Relaxed structures: InAl3SbAs3

In InAl3SbAs3, a fraction x of the Al atoms was replaced by Ga. Every composition used one cell of 16 atoms with 6 of these sites, and the atoms and the lattice relaxed.

InAl3SbAs3 (Pmm2), relaxed in HSE06 (VASP):
{"group": "Pmm2", "cell": {"a": 4.17, "b": 4.171, "c": 11.824}, "sites": [["Al", "1a", 0, 0, 0.9852], ["Al", "1d", 0.5, 0.5, 0.256], ["Al", "1d", 0.5, 0.5, 0.7534], ["As", "1b", 0, 0.5, 0.3704], ["As", "1b", 0, 0.5, 0.8691], ["As", "1c", 0.5, 0, 0.6398], ["In", "1a", 0, 0, 0.5053], ["Sb", "1c", 0.5, 0, 0.1207]]}

InAl3SbAs3 (Pmm2), relaxed in mBEEF (VASP):
{"group": "Pmm2", "cell": {"a": 4.169, "b": 4.172, "c": 11.837}, "sites": [["Al", "1a", 0, 0, 0.9857], ["Al", "1d", 0.5, 0.5, 0.2559], ["Al", "1d", 0.5, 0.5, 0.7536], ["As", "1b", 0, 0.5, 0.3698], ["As", "1b", 0, 0.5, 0.8696], ["As", "1c", 0.5, 0, 0.64], ["In", "1a", 0, 0, 0.5045], ["Sb", "1c", 0.5, 0, 0.1209]]}

In2Al5GaSb2As6 (Fmm2), relaxed in PBEsol (VASP):
{"group": "Fmm2", "cell": {"a": 8.34, "b": 8.344, "c": 23.586}, "sites": [["Al", "4a", 0, 0, 0.5083], ["Al", "8b", 0.25, 0.25, 0.1232], ["Al", "8b", 0.25, 0.25, 0.3719], ["As", "8c", 0, 0.2484, 0.0655], ["As", "8c", 0, 0.2494, 0.3147], ["As", "8d", 0.2492, 0, 0.6801], ["Ga", "4a", 0, 0, 0.0064], ["In", "4a", 0, 0, 0.247], ["In", "4a", 0, 0, 0.7476], ["Sb", "8d", 0.2492, 0, 0.4399]]}

In2Al5GaSb2As6 (Fmm2), relaxed in r2SCAN (VASP):
{"group": "Fmm2", "cell": {"a": 8.345, "b": 8.35, "c": 23.639}, "sites": [["Al", "4a", 0, 0, 0.5083], ["Al", "8b", 0.25, 0.25, 0.1232], ["Al", "8b", 0.25, 0.25, 0.372], ["As", "8c", 0, 0.2492, 0.0656], ["As", "8c", 0, 0.2496, 0.3149], ["As", "8d", 0.2495, 0, 0.6798], ["Ga", "4a", 0, 0, 0.0064], ["In", "4a", 0, 0, 0.2471], ["In", "4a", 0, 0, 0.7474], ["Sb", "8d", 0.2491, 0, 0.4399]]}

In2Al5GaSb2As6 (Fmm2), relaxed in mBEEF (VASP):
{"group": "Fmm2", "cell": {"a": 8.329, "b": 8.342, "c": 23.669}, "sites": [["Al", "4a", 0, 0, 0.5078], ["Al", "8b", 0.25, 0.25, 0.1232], ["Al", "8b", 0.25, 0.25, 0.3721], ["As", "8c", 0, 0.2498, 0.0653], ["As", "8c", 0, 0.25, 0.3152], ["As", "8d", 0.2499, 0, 0.68], ["Ga", "4a", 0, 0, 0.006], ["In", "4a", 0, 0, 0.2478], ["In", "4a", 0, 0, 0.7478], ["Sb", "8d", 0.2487, 0, 0.4395]]}

InAlGa2SbAs3 (Pmm2), relaxed in HSE06 (VASP):
{"group": "Pmm2", "cell": {"a": 4.163, "b": 4.163, "c": 11.834}, "sites": [["Al", "1a", 0, 0, 0.9859], ["As", "1b", 0, 0.5, 0.3704], ["As", "1b", 0, 0.5, 0.8706], ["As", "1c", 0.5, 0, 0.6387], ["Ga", "1d", 0.5, 0.5, 0.2549], ["Ga", "1d", 0.5, 0.5, 0.7537], ["In", "1a", 0, 0, 0.5046], ["Sb", "1c", 0.5, 0, 0.1211]]}

InAlGa2SbAs3 (Pmm2), relaxed in PBEsol (VASP):
{"group": "Pmm2", "cell": {"a": 4.162, "b": 4.164, "c": 11.811}, "sites": [["Al", "1a", 0, 0, 0.9857], ["As", "1b", 0, 0.5, 0.3703], ["As", "1b", 0, 0.5, 0.87], ["As", "1c", 0.5, 0, 0.6389], ["Ga", "1d", 0.5, 0.5, 0.2553], ["Ga", "1d", 0.5, 0.5, 0.7534], ["In", "1a", 0, 0, 0.5046], ["Sb", "1c", 0.5, 0, 0.1218]]}

InAlGa2SbAs3 (Pmm2), relaxed in r2SCAN (VASP):
{"group": "Pmm2", "cell": {"a": 4.169, "b": 4.17, "c": 11.841}, "sites": [["Al", "1a", 0, 0, 0.0144], ["As", "1b", 0, 0.5, 0.3609], ["As", "1c", 0.5, 0, 0.1296], ["As", "1c", 0.5, 0, 0.6298], ["Ga", "1d", 0.5, 0.5, 0.2464], ["Ga", "1d", 0.5, 0.5, 0.7449], ["In", "1a", 0, 0, 0.4953], ["Sb", "1b", 0, 0.5, 0.8787]]}

InAlGa2SbAs3 (Pmm2), relaxed in mBEEF (VASP):
{"group": "Pmm2", "cell": {"a": 4.183, "b": 4.185, "c": 11.802}, "sites": [["Al", "1a", 0, 0, 0.9862], ["As", "1b", 0, 0.5, 0.3711], ["As", "1b", 0, 0.5, 0.8702], ["As", "1c", 0.5, 0, 0.6373], ["Ga", "1d", 0.5, 0.5, 0.2573], ["Ga", "1d", 0.5, 0.5, 0.7516], ["In", "1a", 0, 0, 0.5039], ["Sb", "1c", 0.5, 0, 0.1223]]}

In2AlGa5Sb2As6 (Fmm2), relaxed in PBEsol (VASP):
{"group": "Fmm2", "cell": {"a": 8.318, "b": 8.323, "c": 23.619}, "sites": [["Al", "4a", 0, 0, 0.4921], ["As", "8c", 0, 0.2493, 0.3196], ["As", "8d", 0.2483, 0, 0.935], ["As", "8d", 0.2494, 0, 0.685], ["Ga", "4a", 0, 0, 0.994], ["Ga", "8b", 0.25, 0.25, 0.1275], ["Ga", "8b", 0.25, 0.25, 0.3769], ["In", "4a", 0, 0, 0.2521], ["In", "4a", 0, 0, 0.7527], ["Sb", "8c", 0, 0.2495, 0.5605]]}

In2AlGa5Sb2As6 (Fmm2), relaxed in r2SCAN (VASP):
{"group": "Fmm2", "cell": {"a": 8.333, "b": 8.335, "c": 23.666}, "sites": [["Al", "4a", 0, 0, 0.5078], ["As", "8c", 0, 0.249, 0.0648], ["As", "8c", 0, 0.2496, 0.315], ["As", "8d", 0.2495, 0, 0.6803], ["Ga", "4a", 0, 0, 0.0061], ["Ga", "8b", 0.25, 0.25, 0.123], ["Ga", "8b", 0.25, 0.25, 0.3726], ["In", "4a", 0, 0, 0.2475], ["In", "4a", 0, 0, 0.7478], ["Sb", "8d", 0.2493, 0, 0.4395]]}

In2AlGa5Sb2As6 (Fmm2), relaxed in mBEEF (VASP):
{"group": "Fmm2", "cell": {"a": 8.368, "b": 8.371, "c": 23.595}, "sites": [["Al", "4a", 0, 0, 0.5083], ["As", "8c", 0, 0.2483, 0.065], ["As", "8c", 0, 0.2499, 0.8146], ["As", "8d", 0.2497, 0, 0.6815], ["Ga", "4a", 0, 0, 0.0041], ["Ga", "8b", 0.25, 0.25, 0.1242], ["Ga", "8b", 0.25, 0.25, 0.3714], ["In", "4a", 0, 0, 0.2482], ["In", "4a", 0, 0, 0.7482], ["Sb", "8d", 0.2474, 0, 0.4388]]}

InGa3SbAs3 (Pmm2), relaxed in HSE06 (VASP) (doubtful: two programs disagree under PBEsol):
{"group": "Pmm2", "cell": {"a": 4.164, "b": 4.166, "c": 11.834}, "sites": [["As", "1b", 0, 0.5, 0.3701], ["As", "1b", 0, 0.5, 0.8704], ["As", "1c", 0.5, 0, 0.639], ["Ga", "1a", 0, 0, 0.9868], ["Ga", "1d", 0.5, 0.5, 0.2545], ["Ga", "1d", 0.5, 0.5, 0.754], ["In", "1a", 0, 0, 0.5046], ["Sb", "1c", 0.5, 0, 0.1206]]}

InGa3SbAs3 (Pmm2), relaxed in PBEsol (VASP) (doubtful: two programs disagree under PBEsol):
{"group": "Pmm2", "cell": {"a": 4.156, "b": 4.158, "c": 11.796}, "sites": [["As", "1b", 0, 0.5, 0.3606], ["As", "1c", 0.5, 0, 0.1296], ["As", "1c", 0.5, 0, 0.6304], ["Ga", "1a", 0, 0, 0.0134], ["Ga", "1d", 0.5, 0.5, 0.2457], ["Ga", "1d", 0.5, 0.5, 0.7454], ["In", "1a", 0, 0, 0.4952], ["Sb", "1b", 0, 0.5, 0.8796]]}

InGa3SbAs3 (Pmm2), relaxed in r2SCAN (VASP) (doubtful: two programs disagree under PBEsol):
{"group": "Pmm2", "cell": {"a": 4.164, "b": 4.166, "c": 11.822}, "sites": [["As", "1a", 0, 0, 0.6395], ["As", "1d", 0.5, 0.5, 0.3697], ["As", "1d", 0.5, 0.5, 0.8704], ["Ga", "1b", 0, 0.5, 0.2543], ["Ga", "1b", 0, 0.5, 0.7543], ["Ga", "1c", 0.5, 0, 0.9866], ["In", "1c", 0.5, 0, 0.5047], ["Sb", "1a", 0, 0, 0.1205]]}

InGa3SbAs3 (Pmm2), relaxed in mBEEF (VASP):
{"group": "Pmm2", "cell": {"a": 4.162, "b": 4.174, "c": 11.902}, "sites": [["As", "1b", 0, 0.5, 0.3707], ["As", "1b", 0, 0.5, 0.8702], ["As", "1c", 0.5, 0, 0.638], ["Ga", "1a", 0, 0, 0.9872], ["Ga", "1d", 0.5, 0.5, 0.2559], ["Ga", "1d", 0.5, 0.5, 0.7524], ["In", "1a", 0, 0, 0.5039], ["Sb", "1c", 0.5, 0, 0.1218]]}
